Relaxed structures: Rb2InCuCl6

Biaxial strain was applied to Rb2InCuCl6 in the (001) plane. Positive strain is tensile. The atoms and the rest of the lattice relaxed, so that the only stress is the imposed one.

Rb2InCuCl6 (Fm-3m), unstable to distortion according to a learned potential, relaxed in r2SCAN (VASP):
{"group": "Fm-3m", "cell": {"a": 10.094}, "sites": [["Cl", "24e", 0, 0, 0.2524], ["Cu", "4b", 0, 0, 0.5], ["In", "4a", 0, 0, 0], ["Rb", "8c", 0.25, 0.25, 0.25]]}

Rb2InCuCl6 (Fm-3m), -2.4% biaxial strain in the (001) plane, relaxed in r2SCAN (VASP):
{"group": "I4/mmm", "cell": {"a": 6.968, "c": 10.437}, "sites": [["Cl", "4e", 0, 0, 0.2434], ["Cl", "8h", 0.2434, 0.2434, 0.5], ["Cu", "2b", 0, 0, 0.5], ["In", "2a", 0, 0, 0], ["Rb", "4d", 0, 0.5, 0.25]]}

Rb2InCuCl6 (Fm-3m), -2.4% biaxial strain in the (001) plane, relaxed in PBEsol (VASP):
{"group": "I4/mmm", "cell": {"a": 6.905, "c": 10.334}, "sites": [["Cl", "4e", 0, 0, 0.2459], ["Cl", "8h", 0.2415, 0.2415, 0.5], ["Cu", "2b", 0, 0, 0.5], ["In", "2a", 0, 0, 0], ["Rb", "4d", 0, 0.5, 0.25]]}

Rb2InCuCl6 (Fm-3m), -1.2% biaxial strain in the (001) plane, relaxed in r2SCAN (VASP):
{"group": "I4/mmm", "cell": {"a": 7.053, "c": 10.272}, "sites": [["Cl", "4e", 0, 0, 0.2471], ["Cl", "8h", 0.245, 0.245, 0.5], ["Cu", "2b", 0, 0, 0.5], ["In", "2a", 0, 0, 0], ["Rb", "4d", 0, 0.5, 0.25]]}

Rb2InCuCl6 (Fm-3m), -1.2% biaxial strain in the (001) plane, relaxed in PBEsol (VASP):
{"group": "I4/mmm", "cell": {"a": 6.99, "c": 10.178}, "sites": [["Cl", "4e", 0, 0, 0.2492], ["Cl", "8h", 0.2427, 0.2427, 0.5], ["Cu", "2b", 0, 0, 0.5], ["In", "2a", 0, 0, 0], ["Rb", "4d", 0, 0.5, 0.25]]}

Rb2InCuCl6 (Fm-3m), +1.2% biaxial strain in the (001) plane, relaxed in r2SCAN (VASP):
{"group": "I4/mmm", "cell": {"a": 7.225, "c": 9.923}, "sites": [["Cl", "4e", 0, 0, 0.2599], ["Cl", "8h", 0.2479, 0.2479, 0], ["Cu", "2b", 0, 0, 0.5], ["In", "2a", 0, 0, 0], ["Rb", "4d", 0, 0.5, 0.25]]}

Rb2InCuCl6 (Fm-3m), +1.2% biaxial strain in the (001) plane, relaxed in PBEsol (VASP):
{"group": "I4/mmm", "cell": {"a": 7.159, "c": 9.846}, "sites": [["Cl", "4e", 0, 0, 0.2626], ["Cl", "8h", 0.2499, 0.2499, 0], ["Cu", "2b", 0, 0, 0.5], ["In", "2a", 0, 0, 0], ["Rb", "4d", 0, 0.5, 0.25]]}

Rb2InCuCl6 (Fm-3m), +2.4% biaxial strain in the (001) plane, relaxed in r2SCAN (VASP):
{"group": "I4/mmm", "cell": {"a": 7.31, "c": 9.815}, "sites": [["Cl", "4e", 0, 0, 0.2646], ["Cl", "8h", 0.2442, 0.2442, 0], ["Cu", "2b", 0, 0, 0.5], ["In", "2a", 0, 0, 0], ["Rb", "4d", 0, 0.5, 0.25]]}

Rb2InCuCl6 (Fm-3m), +2.4% biaxial strain in the (001) plane, relaxed in PBEsol (VASP):
{"group": "I4/mmm", "cell": {"a": 7.244, "c": 9.754}, "sites": [["Cl", "4e", 0, 0, 0.2666], ["Cl", "8h", 0.2464, 0.2464, 0], ["Cu", "2b", 0, 0, 0.5], ["In", "2a", 0, 0, 0], ["Rb", "4d", 0, 0.5, 0.25]]}

Rb2InCuCl6 (Fm-3m), +2.4% biaxial strain in the (001) plane, other dimensions held, relaxed in r2SCAN (VASP):
{"group": "I4/mmm", "cell": {"a": 7.31, "c": 10.096}, "sites": [["Cl", "4e", 0, 0, 0.2623], ["Cl", "8h", 0.2451, 0.2451, 0], ["Cu", "2b", 0, 0, 0.5], ["In", "2a", 0, 0, 0], ["Rb", "4d", 0, 0.5, 0.25]]}

Rb2InCuCl6 (Fm-3m), +2.4% biaxial strain in the (001) plane, other dimensions held, relaxed in PBEsol (VASP):
{"group": "I4/mmm", "cell": {"a": 7.244, "c": 10.005}, "sites": [["Cl", "4e", 0, 0, 0.2663], ["Cl", "8h", 0.2469, 0.2469, 0], ["Cu", "2b", 0, 0, 0.5], ["In", "2a", 0, 0, 0], ["Rb", "4d", 0, 0.5, 0.25]]}
